Relaxed structures: YSc2N

One point defect at a time was put into YSc2N: Sc vacancy; Y-on-Sc antisite; Y vacancy. The perfect cell has 36 atoms. Its lattice was held, and the atoms relaxed.

YSc2N (R-3m), relaxed in PBEsol:
{"group": "R-3m", "cell": {"a": 3.238, "c": 25.145}, "sites": [["N", "3b", 0, 0, 0.5], ["Sc", "6c", 0, 0, 0.2145], ["Y", "3a", 0, 0, 0]]}

A neutral Sc vacancy in YSc2N (R-3m), 36-atom cell, relaxed in PBEsol:
35
Lattice="-4.8571 -8.4128 0 -4.8571 8.4128 0 -3.2381 -3.739 -8.3816" pbc="T T T"
Y -8.072 -6.557 -8.371
Y -8.087 4.669 -8.352
Y -6.468 -3.736 -8.35
Y -11.304 -0.962 -8.336
Y -8.082 -0.942 -8.338
Y -4.856 -0.943 -8.35
Y -9.676 1.857 -8.336
Sc -9.671 -5.633 -5.453
Sc -8.095 -8.362 -5.439
Sc -6.52 -5.635 -5.439
Sc -8.1 -2.768 -5.377
Sc -9.697 -0.01 -5.369
Sc -6.51 -0.014 -5.377
Sc -11.402 -2.826 -5.317
Sc -4.804 -2.835 -5.307
Sc -8.111 2.875 -5.317
N -4.986 -4.738 -4.279
N -3.247 -1.726 -4.279
N -6.355 3.669 -4.313
N -6.479 -7.477 -4.182
N -8.105 -4.667 -4.202
N -9.775 -1.898 -4.151
N -6.43 -1.896 -4.154
N -4.868 0.94 -4.202
N -8.101 1.001 -4.151
Sc -4.903 -6.515 -3
Sc -6.488 -3.783 -3.009
Sc -8.103 -0.93 -2.96
Sc -4.824 -0.902 -3.009
Sc -1.667 -0.909 -3
Sc -6.441 1.898 -3.016
Sc -3.244 1.873 -2.982
Sc -4.865 4.629 -3.016
Y -8.076 -2.829 -0.05
Y -6.445 -0.004 -0.05

A neutral Y-on-Sc antisite in YSc2N (R-3m), 36-atom cell, relaxed in PBEsol:
36
Lattice="-4.8571 -8.4128 0 -4.8571 8.4128 0 -3.2381 -3.739 -8.3816" pbc="T T T"
Y -8.122 -6.528 -8.319
Y -11.331 -0.969 -8.316
Y -9.683 1.885 -8.316
Sc -8.095 -8.403 -5.405
Sc -9.708 -5.612 -5.401
Sc -6.484 -5.613 -5.405
Sc -11.342 -2.809 -5.374
Sc -8.098 -2.797 -5.41
Sc -4.846 -2.811 -5.387
Sc -9.708 -0.004 -5.401
Sc -6.484 -0.001 -5.41
Sc -8.096 2.815 -5.374
N -6.477 -7.477 -4.204
N -8.096 -4.672 -4.209
N -4.893 -4.691 -4.213
N -9.713 -1.87 -4.2
N -6.476 -1.87 -4.214
N -3.241 -1.83 -4.213
N -8.094 0.934 -4.2
N -4.859 0.934 -4.209
N -6.441 3.719 -4.212
Sc -4.873 -6.56 -2.995
Sc -6.5 -3.742 -3.001
Sc -8.093 -0.936 -3.001
Sc -4.866 -0.912 -3.001
Sc -1.613 -0.912 -2.995
Sc -6.461 1.85 -2.995
Sc -3.239 1.87 -2.993
Sc -4.833 4.67 -2.995
Y -3.239 -3.738 -2.796
Y -6.466 -5.603 -0.035
Y -8.095 -2.812 -0.011
Y -6.469 0.003 -0.011
Y -3.237 -0.012 -0.035
Y -0.004 0.002 -0.002
Y -4.866 2.809 -0.038

A neutral Y vacancy in YSc2N (R-3m), 36-atom cell, relaxed in PBEsol:
35
Lattice="-4.8571 -8.4128 0 -4.8571 8.4128 0 -3.2381 -3.739 -8.3816" pbc="T T T"
Y -10.375 -3.741 -8.374
Y -6.276 1.523 -8.373
Y -8.099 -0.931 -8.342
Sc -8.126 -8.399 -5.416
Sc -9.713 -5.603 -5.401
Sc -6.481 -5.619 -5.412
Sc -11.351 -2.762 -5.366
Sc -8.131 -2.82 -5.397
Sc -4.896 -2.837 -5.368
Sc -9.703 0.02 -5.405
Sc -6.473 -0.024 -5.393
Sc -8.039 2.798 -5.368
N -6.464 -7.478 -4.201
N -8.099 -4.671 -4.193
N -4.839 -4.682 -4.202
N -9.739 -1.853 -4.184
N -6.493 -1.888 -4.193
N -3.253 -1.87 -4.203
N -8.096 0.926 -4.183
N -4.866 0.929 -4.193
N -6.49 3.755 -4.184
Sc -4.82 -6.533 -3.019
Sc -6.481 -3.773 -2.988
Sc -3.235 -3.715 -2.981
Sc -8.113 -0.98 -3.018
Sc -4.888 -0.94 -2.993
Sc -1.661 -0.884 -3.018
Sc -6.457 1.854 -2.969
Sc -3.242 1.878 -2.984
Sc -4.872 4.669 -2.973
Y -3.041 -5.258 -0.002
Y -4.86 -2.801 -0.043
Y -1.288 -2.222 -0.002
Y -3.647 0.005 -0.012
Y -1.299 2.236 -0.011
